Relaxed structures: YScInN3

One point defect at a time was put into YScInN3: N vacancy (next to 1 In and 5 Y); Y vacancy. The perfect cell has 48 atoms. Its lattice was held, and the atoms relaxed.

YScInN3 (P4/nmm), relaxed in PBEsol:
{"group": "P4/nmm", "origin": 2, "cell": {"a": 3.316, "c": 13.925}, "sites": [["In", "2c", 0.25, 0.25, 0.2406], ["N", "2c", 0.25, 0.25, 0.076], ["N", "2c", 0.25, 0.25, 0.4149], ["N", "2c", 0.25, 0.25, 0.7618], ["Sc", "2c", 0.25, 0.25, 0.9212], ["Y", "2c", 0.25, 0.25, 0.5907]]}

YScInN3 (P4/nmm), relaxed in r2SCAN+D3(BJ)-ATM:
{"group": "P4/nmm", "origin": 2, "cell": {"a": 3.328, "c": 13.959}, "sites": [["In", "2c", 0.25, 0.25, 0.2402], ["N", "2c", 0.25, 0.25, 0.0765], ["N", "2c", 0.25, 0.25, 0.4136], ["N", "2c", 0.25, 0.25, 0.762], ["Sc", "2c", 0.25, 0.25, 0.9211], ["Y", "2c", 0.25, 0.25, 0.5911]]}

A neutral N vacancy (next to 1 In and 5 Y) in YScInN3 (P4/nmm), 48-atom cell, spin-polarized, relaxed in r2SCAN:
{"group": "I4mm", "cell": {"a": 6.673, "c": 27.984}, "sites": [["In", "2a", 0, 0, 0.1225], ["In", "2a", 0, 0, 0.6173], ["In", "4b", 0, 0.5, 0.1192], ["In", "8c", 0.2483, 0.2483, 0.8809], ["N", "2a", 0, 0, 0.0398], ["N", "2a", 0, 0, 0.3817], ["N", "2a", 0, 0, 0.5365], ["N", "2a", 0, 0, 0.7081], ["N", "2a", 0, 0, 0.881], ["N", "4b", 0, 0.5, 0.0381], ["N", "4b", 0, 0.5, 0.2059], ["N", "4b", 0, 0.5, 0.3805], ["N", "8c", 0.2431, 0.2431, 0.6189], ["N", "8c", 0.2484, 0.2484, 0.2918], ["N", "8c", 0.2489, 0.2489, 0.9618], ["Sc", "2a", 0, 0, 0.4615], ["Sc", "2a", 0, 0, 0.9618], ["Sc", "4b", 0, 0.5, 0.4611], ["Sc", "8c", 0.2499, 0.2499, 0.0396], ["Y", "2a", 0, 0, 0.3009], ["Y", "2a", 0, 0, 0.7957], ["Y", "4b", 0, 0.5, 0.2948], ["Y", "8c", 0.2459, 0.2459, 0.7036]]}

A neutral N vacancy (next to 1 In and 5 Y) in YScInN3 (P4/nmm), 48-atom cell, spin-polarized, relaxed in PBEsol:
{"group": "I4mm", "cell": {"a": 6.633, "c": 27.851}, "sites": [["In", "2a", 0, 0, 0.1232], ["In", "2a", 0, 0, 0.618], ["In", "4b", 0, 0.5, 0.1199], ["In", "8c", 0.2485, 0.2485, 0.8807], ["N", "2a", 0, 0, 0.0396], ["N", "2a", 0, 0, 0.3814], ["N", "2a", 0, 0, 0.5367], ["N", "2a", 0, 0, 0.7083], ["N", "2a", 0, 0, 0.8807], ["N", "4b", 0, 0.5, 0.038], ["N", "4b", 0, 0.5, 0.2067], ["N", "4b", 0, 0.5, 0.3803], ["N", "8c", 0.2446, 0.2446, 0.6192], ["N", "8c", 0.2477, 0.2477, 0.2903], ["N", "8c", 0.2491, 0.2491, 0.9622], ["Sc", "2a", 0, 0, 0.4617], ["Sc", "2a", 0, 0, 0.9619], ["Sc", "4b", 0, 0.5, 0.4613], ["Sc", "8c", 0.2496, 0.2496, 0.0397], ["Y", "2a", 0, 0, 0.3008], ["Y", "2a", 0, 0, 0.7958], ["Y", "4b", 0, 0.5, 0.294], ["Y", "8c", 0.2447, 0.2447, 0.7039]]}

A neutral N vacancy (next to 1 In and 5 Y) in YScInN3 (P4/nmm), 48-atom cell, spin-polarized, relaxed in r2SCAN+D3(BJ)-ATM:
{"group": "I4mm", "cell": {"a": 6.656, "c": 27.918}, "sites": [["In", "2a", 0, 0, 0.1226], ["In", "2a", 0, 0, 0.6175], ["In", "4b", 0, 0.5, 0.1193], ["In", "8c", 0.2484, 0.2484, 0.8808], ["N", "2a", 0, 0, 0.0398], ["N", "2a", 0, 0, 0.3817], ["N", "2a", 0, 0, 0.5365], ["N", "2a", 0, 0, 0.708], ["N", "2a", 0, 0, 0.881], ["N", "4b", 0, 0.5, 0.0381], ["N", "4b", 0, 0.5, 0.206], ["N", "4b", 0, 0.5, 0.3805], ["N", "8c", 0.2432, 0.2432, 0.6189], ["N", "8c", 0.2484, 0.2484, 0.2917], ["N", "8c", 0.2489, 0.2489, 0.9618], ["Sc", "2a", 0, 0, 0.4615], ["Sc", "2a", 0, 0, 0.9617], ["Sc", "4b", 0, 0.5, 0.4611], ["Sc", "8c", 0.2499, 0.2499, 0.0396], ["Y", "2a", 0, 0, 0.3008], ["Y", "2a", 0, 0, 0.7957], ["Y", "4b", 0, 0.5, 0.2948], ["Y", "8c", 0.2462, 0.2462, 0.7037]]}

A neutral Y vacancy in YScInN3 (P4/nmm), 48-atom cell, relaxed in r2SCAN:
{"group": "I4mm", "cell": {"a": 6.673, "c": 27.984}, "sites": [["In", "2a", 0, 0, 0.1287], ["In", "2a", 0, 0, 0.631], ["In", "4b", 0, 0.5, 0.1292], ["In", "8c", 0.2441, 0.2441, 0.3722], ["N", "2a", 0, 0, 0.0443], ["N", "2a", 0, 0, 0.2118], ["N", "2a", 0, 0, 0.3653], ["N", "2a", 0, 0, 0.553], ["N", "2a", 0, 0, 0.7113], ["N", "2a", 0, 0, 0.8682], ["N", "4b", 0, 0.5, 0.0427], ["N", "4b", 0, 0.5, 0.2117], ["N", "4b", 0, 0.5, 0.369], ["N", "8c", 0.2393, 0.2393, 0.9564], ["N", "8c", 0.2466, 0.2466, 0.1311], ["N", "8c", 0.2497, 0.2497, 0.7882], ["Sc", "2a", 0, 0, 0.2889], ["Sc", "2a", 0, 0, 0.7911], ["Sc", "4b", 0, 0.5, 0.2899], ["Sc", "8c", 0.2497, 0.2497, 0.2104], ["Y", "2a", 0, 0, 0.9536], ["Y", "4b", 0, 0.5, 0.4536], ["Y", "8c", 0.2467, 0.2467, 0.5432]]}

A neutral Y vacancy in YScInN3 (P4/nmm), 48-atom cell, relaxed in PBEsol:
{"group": "I4mm", "cell": {"a": 6.633, "c": 27.851}, "sites": [["In", "2a", 0, 0, 0.1286], ["In", "2a", 0, 0, 0.6308], ["In", "4b", 0, 0.5, 0.1289], ["In", "8c", 0.2444, 0.2444, 0.3725], ["N", "2a", 0, 0, 0.0439], ["N", "2a", 0, 0, 0.2121], ["N", "2a", 0, 0, 0.3656], ["N", "2a", 0, 0, 0.5525], ["N", "2a", 0, 0, 0.7116], ["N", "2a", 0, 0, 0.8683], ["N", "4b", 0, 0.5, 0.0421], ["N", "4b", 0, 0.5, 0.2119], ["N", "4b", 0, 0.5, 0.3691], ["N", "8c", 0.2396, 0.2396, 0.9571], ["N", "8c", 0.2465, 0.2465, 0.131], ["N", "8c", 0.2498, 0.2498, 0.788], ["Sc", "2a", 0, 0, 0.2889], ["Sc", "2a", 0, 0, 0.7909], ["Sc", "4b", 0, 0.5, 0.2898], ["Sc", "8c", 0.2498, 0.2498, 0.2104], ["Y", "2a", 0, 0, 0.9537], ["Y", "4b", 0, 0.5, 0.4536], ["Y", "8c", 0.2468, 0.2468, 0.543]]}

A neutral Y vacancy in YScInN3 (P4/nmm), 48-atom cell, relaxed in r2SCAN+D3(BJ)-ATM:
{"group": "I4mm", "cell": {"a": 6.656, "c": 27.918}, "sites": [["In", "2a", 0, 0, 0.1287], ["In", "2a", 0, 0, 0.6309], ["In", "4b", 0, 0.5, 0.1291], ["In", "8c", 0.2441, 0.2441, 0.3722], ["N", "2a", 0, 0, 0.0442], ["N", "2a", 0, 0, 0.2118], ["N", "2a", 0, 0, 0.3655], ["N", "2a", 0, 0, 0.5528], ["N", "2a", 0, 0, 0.7113], ["N", "2a", 0, 0, 0.8683], ["N", "4b", 0, 0.5, 0.0427], ["N", "4b", 0, 0.5, 0.2117], ["N", "4b", 0, 0.5, 0.3691], ["N", "8c", 0.2397, 0.2397, 0.9564], ["N", "8c", 0.2467, 0.2467, 0.1311], ["N", "8c", 0.2497, 0.2497, 0.7882], ["Sc", "2a", 0, 0, 0.289], ["Sc", "2a", 0, 0, 0.7911], ["Sc", "4b", 0, 0.5, 0.2899], ["Sc", "8c", 0.2497, 0.2497, 0.2104], ["Y", "2a", 0, 0, 0.9537], ["Y", "4b", 0, 0.5, 0.4536], ["Y", "8c", 0.2467, 0.2467, 0.5431]]}
